AgSn2Sb3 (Cm)

This crystal was built from AuSn2Sb3 (Cc) by rearranging the Sn and Au atoms into a pattern of space group Cm, then replacing Au by Ag.

PBEsol: plane-wave DFT (VASP), gave the structure
MACE-MPA-0: machine-learned potential, relaxed for itself

Computing times, on virtual CPUs of a shared Intel Xeon server
Method | k-points | One run
PBEsol (VASP) | 5×5×5 | 3.3 min on 6 CPUs
MACE-MPA-0 | n/a | under 1 s on 1 CPU
One run is the wall time to compute the 12-atom cell from scratch, at fixed geometry with those k-points, plus any analysis of its bands, orbitals and charges, which differs between methods.

The density of states is a broadened average over interpolated bands, and can be 20% or more from the value at the Fermi level itself.

The crystal is monoclinic (Cm). Its primitive cell in extended XYZ format, in Å:
12
Lattice="3.9555 -6.8752 -0.0105 3.9767 6.8629 0.0196 -2.6608 -0.012 7.3564" pbc="T T T"
Sn 2.65 -3.483 3.982
Sn 1.252 3.381 7.342
Sn 1.376 -1.16 7.32
Sn 1.369 -5.817 7.31
Ag 2.618 1.078 3.933
Ag 2.625 5.694 3.943
Sb 2.68 1.081 1.217
Sb 1.235 -1.106 4.509
Sb 1.463 3.386 4.528
Sb 2.652 -3.477 1.066
Sb 6.643 -1.173 1.216
Sb 5.204 1.005 4.518

Property | Method and value
Formation energy (eV/atom) | PBEsol gives 0.098, MACE-MPA-0 gives 0.068
Volume per atom (Å³) | PBEsol gives 33.42, MACE-MPA-0 gives 34.72
Bulk modulus (GPa) | MACE-MPA-0 gives 36
Density of states within 0.4 eV of E_F (states/eV per atom) | PBEsol gives 0.28

It has no band gap in PBEsol.

At 0 K, MACE-MPA-0 finds no imaginary vibration at the zone centre. In PBEsol it is unstable against its elements.